Relaxed structures: GeSi4C5

In GeSi4C5, every Ge atom was replaced by Hf, Ta or Pb. Each began in the structure of GeSi4C5, and the atoms and the lattice relaxed within its symmetry.

HfSi4C5 (P3m1), unstable to distortion according to a learned potential, relaxed in PBE (GPAW):
{"group": "P3m1", "cell": {"a": 3.19, "c": 13.226}, "sites": [["C", "1a", 0, 0, 0.0721], ["C", "1a", 0, 0, 0.4501], ["C", "1b", "1/3", "2/3", 0.2589], ["C", "1b", "1/3", "2/3", 0.8305], ["C", "1c", "2/3", "1/3", 0.6404], ["Hf", "1b", "1/3", "2/3", 0], ["Si", "1a", 0, 0, 0.213], ["Si", "1a", 0, 0, 0.595], ["Si", "1b", "1/3", "2/3", 0.4041], ["Si", "1c", "2/3", "1/3", 0.786]]}

HfSi4C5 (P3m1), held on the lattice of GeSi4C5, relaxed in PBE (GPAW):
{"group": "P3m1", "cell": {"a": 3.134, "c": 12.831}, "sites": [["C", "1a", 0, 0, 0.0723], ["C", "1a", 0, 0, 0.4498], ["C", "1b", "1/3", "2/3", 0.2587], ["C", "1b", "1/3", "2/3", 0.8295], ["C", "1c", "2/3", "1/3", 0.64], ["Hf", "1b", "1/3", "2/3", 0.9993], ["Si", "1a", 0, 0, 0.2139], ["Si", "1a", 0, 0, 0.5955], ["Si", "1b", "1/3", "2/3", 0.4047], ["Si", "1c", "2/3", "1/3", 0.7864]]}
